Crystal record: Zn2CdHg3S3Te3 (Cm)

This crystal was modelled from CdHgSTe (R3m; itself made from CdTe by substitution) by replacing 66.7% of the Cd by Zn in an ordered pattern.

How was it computed?
We optimised the atoms and lattice with plane-wave r2SCAN in our DFT code, keeping the symmetry. We then ran the hybrid r2SCANh (VASP) on the result. For comparison we relaxed it with PBEsol (our DFT code).

Computing times, on virtual CPUs of a shared Intel Xeon (Granite Rapids) server
Method | k-points | One run
r2SCAN (our DFT code) | 4×4×4 | 3.7 min on 2 CPUs
PBEsol (our DFT code) | 4×4×4 | 3.3 min on 1 CPU
r2SCAN+D4 (VASP) | 4×4×4 | not given
r2SCANh (VASP) | 2×2×2 | not given
One run is the wall time to compute the 12-atom cell from scratch, at fixed geometry with those k-points, plus any analysis of its bands, orbitals and charges, which differs between methods.

Spin-orbit coupling is left out of the properties listed below, though the crystal holds Hg and Te. The formation energy's elemental references include the S8 molecule.

Where are the atoms?
The crystal is monoclinic (Cm). Its primitive cell in POSCAR format:
Zn2CdHg3S3Te3
1.0
-0.0035 -7.4877 0.0022
-6.4828 -3.7469 -0.0022
2.1563 -1.2449 -6.9733
S Zn Cd Te Hg
3 2 1 3 3
Direct
0.0432 0.2901 0.8791
0.3819 0.6202 0.8564
0.7132 0.9514 0.8564
0.4916 0.5096 0.5246
0.8237 0.8418 0.5246
0.1598 0.1736 0.5176
0.5551 0.7782 0.3829
0.8533 0.1278 0.3841
0.2056 0.48 0.3841
0.0061 0.9896 0.9803
0.3437 0.3273 0.9803
0.6729 0.6604 0.9795

What does the calculation predict?
Band gap (eV): r2SCAN gives 0.00, r2SCANh gives 0.41, PBEsol gives 0.00
Formation energy (eV/atom): r2SCAN gives −0.423, PBEsol gives −0.322
Volume per atom (Å³): r2SCAN gives 28.21, PBEsol gives 27.45

It has no band gap in r2SCAN.

What is known of its stability?
At 0 K, r2SCAN finds no imaginary vibration at the zone centre.